Relaxed structures: SnSiGeC

In SnSiGeC, every Sn atom was replaced by Zr, Nb, Ta or Pb. Each began in the structure of SnSiGeC, and the atoms and the lattice relaxed within its symmetry.

PbSiGeC (R3m), held on the lattice of SnSiGeC, relaxed in PBE (Quantum ESPRESSO):
{"group": "R3m", "cell": {"a": 3.772, "c": 18.567}, "sites": [["C", "3a", 0, 0, 0.8867], ["Ge", "3a", 0, 0, 0.3662], ["Pb", "3a", 0, 0, 0.5104], ["Si", "3a", 0, 0, 0.9867]]}
